Relaxed structures: HfTi3N2

The amount of C in HfTi3N2 was varied, by putting it in place of one N atom (next to 2 Hf and 4 Ti) in cells of 24 and 12 atoms. In each cell the atoms and the lattice relaxed.

HfTi3N2 (Pmn21), relaxed in PBEsol (VASP):
{"group": "Pmn2_1", "cell": {"a": 3.062, "b": 9.998, "c": 5.012}, "sites": [["Hf", "2a", 0, 0.2287, 0.2947], ["N", "2a", 0, 0.381, 0.9829], ["N", "2a", 0, 0.879, 0.0206], ["Ti", "2a", 0, 0.0292, 0.7303], ["Ti", "2a", 0, 0.5177, 0.6744], ["Ti", "2a", 0, 0.7243, 0.2971]]}

C substituting for N (next to 2 Hf and 4 Ti) in HfTi3N2 (Pmn21), 12.5% C, relaxed in r2SCAN (VASP):
24
Lattice="-3.0985 0.0011 -5.0594 3.0985 0.0011 -5.0594 0 -10.0801 0.0022" pbc="T T T"
N -0.015 -1.224 -10.021
Hf -0.015 -7.761 -8.623
Ti 0.005 -2.775 -8.61
C 1.549 -8.886 -7.476
N -1.549 -8.846 -7.495
Ti 0.001 -4.854 -6.699
Ti -0.038 -9.793 -6.432
Ti -1.549 -7.291 -6.082
Ti 1.549 -7.301 -6.071
Hf -1.549 -2.309 -6.098
Hf 1.549 -2.317 -6.097
N -0.009 -6.234 -5.144
N 0.015 -1.225 -4.962
Ti -1.549 -5.209 -4.168
Ti 1.549 -5.213 -4.17
Ti -1.549 -0.305 -3.916
Ti 1.549 -0.294 -3.904
Hf 0.015 -7.762 -3.564
Ti -0.005 -2.776 -3.551
N -1.549 -3.841 -2.609
N 1.549 -3.836 -2.613
Ti -0.001 -4.855 -1.639
Ti 0.038 -9.794 -1.373
N 0.009 -6.235 -0.084

C substituting for N (next to 2 Hf and 4 Ti) in HfTi3N2 (Pmn21), 12.5% C, relaxed in PBEsol (VASP):
24
Lattice="-3.0754 0.0018 -5.0239 3.0754 0.0018 -5.0239 0 -10.007 0.0037" pbc="T T T"
N -0.012 -1.211 -9.942
Hf -0.014 -7.705 -8.562
Ti 0.003 -2.756 -8.553
N -1.538 -8.787 -7.432
C 1.538 -8.82 -7.416
Ti 0 -4.821 -6.662
Ti -0.034 -9.72 -6.374
Hf -1.538 -2.291 -6.053
Hf 1.538 -2.295 -6.054
Ti -1.538 -7.237 -6.04
Ti 1.538 -7.242 -6.03
N -0.008 -6.187 -5.112
N 0.012 -1.213 -4.918
Ti 1.538 -5.17 -4.152
Ti -1.538 -5.168 -4.149
Ti -1.538 -0.305 -3.878
Ti 1.538 -0.293 -3.866
Hf 0.014 -7.707 -3.538
Ti -0.003 -2.758 -3.529
N -1.538 -3.812 -2.597
N 1.538 -3.809 -2.6
Ti 0 -4.823 -1.638
Ti 0.034 -9.722 -1.35
N 0.008 -6.188 -0.088

C substituting for N (next to 2 Hf and 4 Ti) in HfTi3N2 (Pmn21), 25% C, relaxed in r2SCAN (VASP):
12
Lattice="-3.1119 0 0 0 0.0061 -5.0776 0 -10.0777 0.0123" pbc="T T T"
N 0 -1.225 -4.973
Ti -1.556 -5.189 -4.193
Ti -1.556 -0.295 -3.929
Hf 0 -7.737 -3.565
Ti 0 -2.763 -3.547
N -1.556 -3.834 -2.62
C -1.556 -8.871 -2.42
Ti 0 -4.857 -1.653
Ti 0 -9.805 -1.373
Ti -1.556 -7.3 -1.001
Hf -1.556 -2.327 -1.029
N 0 -6.226 -0.089

C substituting for N (next to 2 Hf and 4 Ti) in HfTi3N2 (Pmn21), 25% C, relaxed in PBEsol (VASP):
12
Lattice="-3.0876 0 0 0 0.0066 -5.0401 0 -10.0127 0.0132" pbc="T T T"
N 0 -1.216 -4.928
Ti -1.544 -5.154 -4.172
Ti -1.544 -0.301 -3.886
Hf 0 -7.692 -3.54
Ti 0 -2.752 -3.529
N -1.544 -3.809 -2.606
C -1.544 -8.815 -2.394
Ti 0 -4.826 -1.648
Ti 0 -9.738 -1.346
Ti -1.544 -7.246 -0.998
Hf -1.544 -2.305 -1.024
N 0 -6.184 -0.091
